Ag3Al4 (R-3m)

The starting structure is a calculated one from the Alexandria database (agm003258678).

We optimised the atoms and lattice with plane-wave r2SCAN in VASP, keeping the symmetry. For comparison we relaxed it with PBEsol (VASP) and the machine-learned potential MACE-MPA-0.

Computing times, on virtual CPUs of a shared Intel Xeon server
Method | k-points | One run
r2SCAN (VASP) | 13×13×13 | 6.1 min on 2 CPUs
PBEsol (VASP) | 13×13×13 | 3.4 min on 1 CPU
v2-sregTM (VASP) | 13×13×13 | 3.7 min on 2 CPUs
MACE-MPA-0 | n/a | under 1 s on 1 CPU
One run is the wall time to compute the 7-atom cell from scratch, at fixed geometry with those k-points, plus any analysis of its bands, orbitals and charges, which differs between methods.

The density of states is a broadened average over interpolated bands, and can be 20% or more from the value at the Fermi level itself.

The crystal is trigonal, R-3m (No. 166, hexagonal axes), with a = 2.939 Å, c = 46.176 Å. Its sites are Al 6c (0, 0, 0.2861), 6c (0, 0, 0.4281); Ag 3a (0, 0, 0), 6c (0, 0, 0.1411).

Property | r2SCAN | PBEsol | MACE-MPA-0
Formation energy (eV/atom) | −0.025 | −0.066 | −0.045
Volume per atom (Å³) | 16.44 | 16.30 | 16.85
Bulk modulus (GPa) | n/a | n/a | 84
Density of states at E_F (states/eV per atom) | 0.32 | 0.34 | n/a

It has no band gap in r2SCAN.

At 0 K, MACE-MPA-0 finds no imaginary vibration in a supercell of 28 atoms.